Relaxed structures: CsBC7

In CsBC7, every Cs atom was replaced by K, Rb or Ba. Each began in the structure of CsBC7, and the atoms and the lattice relaxed within its symmetry.

RbBC7 (Amm2), held on the lattice of CsBC7, relaxed in PBEsol (VASP):
{"group": "Amm2", "cell": {"a": 5.937, "b": 5.054, "c": 8.756}, "sites": [["B", "2a", 0, 0, 0.8308], ["C", "2a", 0, 0, 0.1646], ["C", "2a", 0, 0, 0.3326], ["C", "2a", 0, 0, 0.6602], ["C", "4d", 0, 0.2437, 0.4164], ["C", "4d", 0, 0.2473, 0.5804], ["Rb", "2b", 0.5, 0, 0.0181]]}
